Computed properties of Hf3FeRh2 (P4/mmm)

The starting structure is a calculated one from the Alexandria database (agm003439591).

Method
r2SCAN: meta-GGA DFT (VASP), gave the structure
HSE06: hybrid DFT (VASP), at the r2SCAN geometry

Computing times, on virtual CPUs of a shared Intel Xeon server
Method | k-points | One run
r2SCAN (VASP) | 11×11×4 | not given
r2SCAN (GPAW) | 11×11×4 | 6.1 min on 8 CPUs
MS-B86bl (VASP) | 11×11×4 | not given
MS2 (VASP) | 11×11×4 | not given
HSE06 (VASP) | 10×10×4 | not given
PBEsol+DMFT (w2dynamics) | 12×12×4 | not given
One run is the wall time to compute the 6-atom cell from scratch, at fixed geometry with those k-points, plus any analysis of its bands, orbitals and charges, which differs between methods. HSE06 (VASP) takes its exact exchange from every second k-point along each axis. DMFT's k-points and times are for primitive cells, which can have fewer atoms, and one run covers its bands and all the iterations of its loop.

r2SCAN tends to overstate a metal's moments. HSE06 tends to make a metal's bands too wide and its moments too large, so a GGA is often nearer to measurement. The density of states is a broadened average over interpolated bands, and can be 20% or more from the value at the Fermi level itself. Bulk Hf3FeRh2 was computed with parallel spins. At its relaxed geometry under PBEsol, the lower of two antiparallel starts ends within 15 meV per magnetic atom, so the true order is left open. That test may not hold for r2SCAN, which finds much larger moments. The k-mesh alone can make changes of about 3% in the density of states, so its trend here is hardly resolved.

Structure
The crystal is tetragonal (P4/mmm). Its primitive cell in JSON:
{"lattice_angstrom": [[-3.2171, 0.0, 0.0], [0.0, -3.2171, 0.0], [0.0, 0.0, 9.657]], "species": ["Fe", "Rh", "Rh", "Hf", "Hf", "Hf"], "fractional": [[0.5, 0.5, 0.5], [0.5, 0.5, 0.1646], [0.5, 0.5, 0.8354], [0.0, 0.0, 0.0], [0.0, 0.0, 0.3414], [0.0, 0.0, 0.6586]]}

Properties
Formation energy (eV/atom): r2SCAN gives −0.694
Spin moment per atom (μB): r2SCAN gives 0.22, HSE06 gives 0.19
Volume per atom (Å³): r2SCAN gives 16.66
Density of states at E_F (states/eV per atom): r2SCAN gives 0.65, HSE06 gives 0.37

It has no band gap in r2SCAN, and the states at the Fermi level are mainly Rh d and Hf d. It has none in HSE06 either. With 15×15×5 k-points in place of 11×11×4, r2SCAN gives a spin moment per atom of 0.18 μB. Dynamical mean-field theory (PBEsol+DMFT in w2dynamics; U = 6.6 eV and J = 0.82 eV on Fe d; U = 4.5 eV and J = 0.67 eV on Rh d) describes the paramagnet at 600 K. Such results depend on U and J. The paramagnet is a metal whose quasiparticles are damped, so its mass enhancement is rough. It has a mass enhancement of 1.5 and unscreened d moments of up to 0.7 μB.

Stability
At 0 K, the machine-learned potential MACE-MPA-0 finds no imaginary vibration in a supercell of 24 atoms.